Relaxed structures: RuO2

Biaxial strain was applied to RuO2 in the (110) plane. Positive strain is tensile. The atoms and the rest of the lattice relaxed, so that the only stress is the imposed one.

RuO2 (P42/mnm), relaxed in AM05 (VASP):
{"group": "P4_2/mnm", "cell": {"a": 4.467, "c": 3.087}, "sites": [["O", "4f", 0.1939, 0.8061, 0.5], ["Ru", "2a", 0, 0, 0]]}

RuO2 (P42/mnm), relaxed in MS-B86bl (VASP):
{"group": "P4_2/mnm", "cell": {"a": 4.511, "c": 3.122}, "sites": [["O", "4f", 0.1949, 0.8051, 0.5], ["Ru", "2a", 0, 0, 0]]}

RuO2 (P42/mnm), -0.5% biaxial strain in the (110) plane, relaxed in r2SCAN (VASP):
{"group": "Cmmm", "cell": {"a": 6.309, "b": 6.357, "c": 3.097}, "sites": [["O", "4h", 0.1948, 0, 0.5], ["O", "4i", 0, 0.3049, 0], ["Ru", "2a", 0, 0, 0], ["Ru", "2c", 0, 0.5, 0.5]]}

RuO2 (P42/mnm), -0.5% biaxial strain in the (110) plane, relaxed in PBEsol (Quantum ESPRESSO):
{"group": "Cmmm", "cell": {"a": 6.288, "b": 6.335, "c": 3.078}, "sites": [["O", "4h", 0.1941, 0, 0.5], ["O", "4i", 0, 0.3056, 0], ["Ru", "2a", 0, 0, 0], ["Ru", "2c", 0, 0.5, 0.5]]}

RuO2 (P42/mnm), -0.5% biaxial strain in the (110) plane, relaxed in AM05 (VASP):
{"group": "Cmmm", "cell": {"a": 6.286, "b": 6.334, "c": 3.072}, "sites": [["O", "4h", 0.1941, 0, 0.5], ["O", "4i", 0, 0.3055, 0], ["Ru", "2a", 0, 0, 0], ["Ru", "2c", 0, 0.5, 0.5]]}

RuO2 (P42/mnm), -0.5% biaxial strain in the (110) plane, relaxed in MS-B86bl (VASP):
{"group": "Cmmm", "cell": {"a": 6.347, "b": 6.394, "c": 3.106}, "sites": [["O", "4h", 0.1951, 0, 0.5], ["O", "4i", 0, 0.3046, 0], ["Ru", "2a", 0, 0, 0], ["Ru", "2c", 0, 0.5, 0.5]]}

RuO2 (P42/mnm), +0.5% biaxial strain in the (110) plane, relaxed in r2SCAN (VASP):
{"group": "Cmmm", "cell": {"a": 6.325, "b": 6.372, "c": 3.128}, "sites": [["O", "4g", 0.1942, 0.5, 0], ["O", "4j", 0, 0.1946, 0.5], ["Ru", "2a", 0, 0, 0], ["Ru", "2c", 0, 0.5, 0.5]]}

RuO2 (P42/mnm), +0.5% biaxial strain in the (110) plane, relaxed in PBEsol (Quantum ESPRESSO):
{"group": "Cmmm", "cell": {"a": 6.304, "b": 6.351, "c": 3.109}, "sites": [["O", "4g", 0.1934, 0.5, 0], ["O", "4j", 0, 0.1937, 0.5], ["Ru", "2a", 0, 0, 0], ["Ru", "2c", 0, 0.5, 0.5]]}

RuO2 (P42/mnm), +0.5% biaxial strain in the (110) plane, relaxed in AM05 (VASP):
{"group": "Cmmm", "cell": {"a": 6.302, "b": 6.349, "c": 3.102}, "sites": [["O", "4g", 0.1934, 0.5, 0], ["O", "4j", 0, 0.1937, 0.5], ["Ru", "2a", 0, 0, 0], ["Ru", "2c", 0, 0.5, 0.5]]}

RuO2 (P42/mnm), +0.5% biaxial strain in the (110) plane, relaxed in MS-B86bl (VASP):
{"group": "Cmmm", "cell": {"a": 6.364, "b": 6.411, "c": 3.138}, "sites": [["O", "4g", 0.1945, 0.5, 0], ["O", "4j", 0, 0.1948, 0.5], ["Ru", "2a", 0, 0, 0], ["Ru", "2c", 0, 0.5, 0.5]]}

RuO2 (P42/mnm), +1% biaxial strain in the (110) plane, relaxed in r2SCAN (VASP):
{"group": "Cmmm", "cell": {"a": 6.31, "b": 6.404, "c": 3.144}, "sites": [["O", "4g", 0.1938, 0.5, 0], ["O", "4j", 0, 0.1944, 0.5], ["Ru", "2a", 0, 0, 0], ["Ru", "2c", 0, 0.5, 0.5]]}

RuO2 (P42/mnm), +1% biaxial strain in the (110) plane, relaxed in PBEsol (Quantum ESPRESSO):
{"group": "Cmmm", "cell": {"a": 6.288, "b": 6.383, "c": 3.124}, "sites": [["O", "4g", 0.1929, 0.5, 0], ["O", "4j", 0, 0.1936, 0.5], ["Ru", "2a", 0, 0, 0], ["Ru", "2c", 0, 0.5, 0.5]]}

RuO2 (P42/mnm), +1% biaxial strain in the (110) plane, relaxed in AM05 (VASP):
{"group": "Cmmm", "cell": {"a": 6.287, "b": 6.381, "c": 3.118}, "sites": [["O", "4g", 0.1929, 0.5, 0], ["O", "4j", 0, 0.1935, 0.5], ["Ru", "2a", 0, 0, 0], ["Ru", "2c", 0, 0.5, 0.5]]}

RuO2 (P42/mnm), +1% biaxial strain in the (110) plane, relaxed in MS-B86bl (VASP):
{"group": "Cmmm", "cell": {"a": 6.349, "b": 6.443, "c": 3.153}, "sites": [["O", "4g", 0.1941, 0.5, 0], ["O", "4j", 0, 0.1947, 0.5], ["Ru", "2a", 0, 0, 0], ["Ru", "2c", 0, 0.5, 0.5]]}

RuO2 (P42/mnm), +1% biaxial strain in the (110) plane, other dimensions held, relaxed in r2SCAN (VASP):
{"group": "Cmmm", "cell": {"a": 6.341, "b": 6.404, "c": 3.144}, "sites": [["O", "4g", 0.1941, 0.5, 0], ["O", "4j", 0, 0.1944, 0.5], ["Ru", "2a", 0, 0, 0], ["Ru", "2c", 0, 0.5, 0.5]]}

RuO2 (P42/mnm), +1% biaxial strain in the (110) plane, other dimensions held, relaxed in PBEsol (Quantum ESPRESSO):
{"group": "Cmmm", "cell": {"a": 6.319, "b": 6.383, "c": 3.124}, "sites": [["O", "4g", 0.1932, 0.5, 0], ["O", "4j", 0, 0.1936, 0.5], ["Ru", "2a", 0, 0, 0], ["Ru", "2c", 0, 0.5, 0.5]]}

RuO2 (P42/mnm), +1% biaxial strain in the (110) plane, other dimensions held, relaxed in AM05 (VASP):
{"group": "Cmmm", "cell": {"a": 6.318, "b": 6.381, "c": 3.118}, "sites": [["O", "4g", 0.1931, 0.5, 0], ["O", "4j", 0, 0.1935, 0.5], ["Ru", "2a", 0, 0, 0], ["Ru", "2c", 0, 0.5, 0.5]]}

RuO2 (P42/mnm), +1% biaxial strain in the (110) plane, other dimensions held, relaxed in MS-B86bl (VASP):
{"group": "Cmmm", "cell": {"a": 6.379, "b": 6.443, "c": 3.153}, "sites": [["O", "4g", 0.1943, 0.5, 0], ["O", "4j", 0, 0.1947, 0.5], ["Ru", "2a", 0, 0, 0], ["Ru", "2c", 0, 0.5, 0.5]]}
